Relaxed structures: InAs

In InAs, a fraction x of the In atoms was replaced by Ga. Every composition used one cell of 8 atoms with 4 of these sites, and the atoms and the lattice relaxed.

InAs (Fm-3m), relaxed in LDA (Quantum ESPRESSO):
{"group": "Fm-3m", "cell": {"a": 5.598}, "sites": [["As", "4b", 0, 0, 0.5], ["In", "4a", 0, 0, 0]]}

InAs (Fm-3m), relaxed in MS-B86bl (VASP):
{"group": "Fm-3m", "cell": {"a": 5.694}, "sites": [["As", "4b", 0, 0, 0.5], ["In", "4a", 0, 0, 0]]}

InAs (Fm-3m), relaxed in HSE06 (VASP):
{"group": "Fm-3m", "cell": {"a": 5.663}, "sites": [["As", "4b", 0, 0, 0.5], ["In", "4a", 0, 0, 0]]}

In3GaAs4 (Pm-3m), unstable to distortion according to a learned potential, relaxed in r2SCAN (VASP):
{"group": "Pm-3m", "cell": {"a": 5.609}, "sites": [["As", "1b", 0.5, 0.5, 0.5], ["As", "3d", 0, 0, 0.5], ["Ga", "1a", 0, 0, 0], ["In", "3c", 0, 0.5, 0.5]]}

In3GaAs4 (Pm-3m), unstable to distortion according to a learned potential, relaxed in PBEsol (VASP):
{"group": "Pm-3m", "cell": {"a": 5.58}, "sites": [["As", "1b", 0.5, 0.5, 0.5], ["As", "3d", 0, 0, 0.5], ["Ga", "1a", 0, 0, 0], ["In", "3c", 0, 0.5, 0.5]]}

In3GaAs4 (Pm-3m), unstable to distortion according to a learned potential, relaxed in MS-B86bl (VASP):
{"group": "Pm-3m", "cell": {"a": 5.62}, "sites": [["As", "1b", 0.5, 0.5, 0.5], ["As", "3d", 0, 0, 0.5], ["Ga", "1a", 0, 0, 0], ["In", "3c", 0, 0.5, 0.5]]}

In3GaAs4 (Pm-3m), unstable to distortion according to a learned potential, relaxed in HSE06 (VASP):
{"group": "Pm-3m", "cell": {"a": 5.601}, "sites": [["As", "1b", 0.5, 0.5, 0.5], ["As", "3d", 0, 0, 0.5], ["Ga", "1a", 0, 0, 0], ["In", "3c", 0, 0.5, 0.5]]}

InGaAs2 (P4/mmm), relaxed in r2SCAN (VASP):
{"group": "P4/mmm", "cell": {"a": 3.902, "c": 5.544}, "sites": [["As", "1b", 0, 0, 0.5], ["As", "1c", 0.5, 0.5, 0], ["Ga", "1a", 0, 0, 0], ["In", "1d", 0.5, 0.5, 0.5]]}

InGaAs2 (P4/mmm), relaxed in PBEsol (VASP):
{"group": "P4/mmm", "cell": {"a": 3.883, "c": 5.517}, "sites": [["As", "1b", 0, 0, 0.5], ["As", "1c", 0.5, 0.5, 0], ["Ga", "1a", 0, 0, 0], ["In", "1d", 0.5, 0.5, 0.5]]}

InGaAs2 (P4/mmm), relaxed in LDA (Quantum ESPRESSO):
{"group": "P4/mmm", "cell": {"a": 3.851, "c": 5.457}, "sites": [["As", "1b", 0, 0, 0.5], ["As", "1c", 0.5, 0.5, 0], ["Ga", "1a", 0, 0, 0], ["In", "1d", 0.5, 0.5, 0.5]]}

InGaAs2 (P4/mmm), relaxed in MS-B86bl (VASP):
{"group": "P4/mmm", "cell": {"a": 3.908, "c": 5.557}, "sites": [["As", "1b", 0, 0, 0.5], ["As", "1c", 0.5, 0.5, 0], ["Ga", "1a", 0, 0, 0], ["In", "1d", 0.5, 0.5, 0.5]]}

InGaAs2 (P4/mmm), relaxed in HSE06 (VASP):
{"group": "P4/mmm", "cell": {"a": 3.903, "c": 5.53}, "sites": [["As", "1b", 0, 0, 0.5], ["As", "1c", 0.5, 0.5, 0], ["Ga", "1a", 0, 0, 0], ["In", "1d", 0.5, 0.5, 0.5]]}

InGa3As4 (Pm-3m), unstable to distortion according to a learned potential, relaxed in r2SCAN (VASP):
{"group": "Pm-3m", "cell": {"a": 5.435}, "sites": [["As", "1a", 0, 0, 0], ["As", "3c", 0, 0.5, 0.5], ["Ga", "3d", 0, 0, 0.5], ["In", "1b", 0.5, 0.5, 0.5]]}

InGa3As4 (Pm-3m), unstable to distortion according to a learned potential, relaxed in PBEsol (VASP):
{"group": "Pm-3m", "cell": {"a": 5.409}, "sites": [["As", "1a", 0, 0, 0], ["As", "3c", 0, 0.5, 0.5], ["Ga", "3d", 0, 0, 0.5], ["In", "1b", 0.5, 0.5, 0.5]]}

InGa3As4 (Pm-3m), unstable to distortion according to a learned potential, relaxed in MS-B86bl (VASP):
{"group": "Pm-3m", "cell": {"a": 5.457}, "sites": [["As", "1a", 0, 0, 0], ["As", "3c", 0, 0.5, 0.5], ["Ga", "3d", 0, 0, 0.5], ["In", "1b", 0.5, 0.5, 0.5]]}

InGa3As4 (Pm-3m), unstable to distortion according to a learned potential, relaxed in HSE06 (VASP):
{"group": "Pm-3m", "cell": {"a": 5.433}, "sites": [["As", "1a", 0, 0, 0], ["As", "3c", 0, 0.5, 0.5], ["Ga", "3d", 0, 0, 0.5], ["In", "1b", 0.5, 0.5, 0.5]]}

GaAs (Fm-3m), relaxed in LDA (Quantum ESPRESSO):
{"group": "Fm-3m", "cell": {"a": 5.26}, "sites": [["As", "4b", 0, 0, 0.5], ["Ga", "4a", 0, 0, 0]]}

GaAs (Fm-3m), relaxed in MS-B86bl (VASP):
{"group": "Fm-3m", "cell": {"a": 5.311}, "sites": [["As", "4b", 0, 0, 0.5], ["Ga", "4a", 0, 0, 0]]}
